Monoclinic CoBiS3 from first principles

This crystal was derived from CoPS3 (C2/m) by replacing P by Bi.

Structure relaxed by r2SCAN+rVV10 in the program VASP. Also run on that structure: the hybrid HSE06 (VASP). Relaxed separately: rev-vdW-DF2 (VASP).

Computing times, on virtual CPUs of a shared Intel Xeon server
Method | k-points | One run
r2SCAN+rVV10 (VASP) | 6×6×5 | 4.2 min on 16 CPUs
rev-vdW-DF2 (VASP) | 6×6×5 | 2.5 min on 6 CPUs
LAK (VASP) | 6×6×5 | 7.2 min on 6 CPUs
HSE06 (VASP) | 4×4×3 | 25 min on 16 CPUs
One run is the wall time to compute the 10-atom cell from scratch, at fixed geometry with those k-points, plus any analysis of its bands, orbitals and charges, which differs between methods.

An atom moved by 1.1 Å as the cell relaxed, so its bonds may not be those that it was built with. The cell's proportions changed by 29% as it relaxed. A machine-learned potential finds that this structure, once disturbed, distorts and gains at least 18 meV per atom. The HSE06 k-mesh misses a band edge, which was reached by a step of 0.22 eV along the r2SCAN+rVV10 bands. The properties listed below are for a state with no moment on Co. Spin-orbit coupling is left out of the properties listed below, though the crystal holds Bi. The formation energy's elemental references include the S8 molecule.

The crystal is monoclinic (C2/m). Its primitive cell in extended XYZ format, in Å:
10
Lattice="2.9938 -5.1542 -0.334 2.9938 5.1542 -0.334 -2.7175 0 7.3901" pbc="T T T"
Bi -1.111 0 5.992
Bi 4.381 0 0.73
S -0.016 2.052 4.859
S 3.286 2.052 1.863
S 0.875 0 2.152
S 2.395 0 4.57
S -0.016 -2.052 4.859
S 3.286 -2.052 1.863
Co 1.635 1.721 3.361
Co 1.635 -1.721 3.361

Method | Band gap (eV) | Formation energy (eV/atom) | Volume per atom (Å³) | Harmonic-mean electron mass (m_e)
r2SCAN+rVV10 | 0.48 | −0.393 | 21.87 | 0.243
HSE06 | 1.11 | n/a | n/a | n/a
rev-vdW-DF2 | 0.06 | −0.395 | 21.75 | n/a

In r2SCAN+rVV10 the gap is indirect; the valence edge is mainly Co d and S p. Local-orbital LDA in the program SIESTA disagrees on the formation energy, giving −0.535 eV/atom.

At 0 K, local-orbital LDA in the program SIESTA finds it unstable against strain.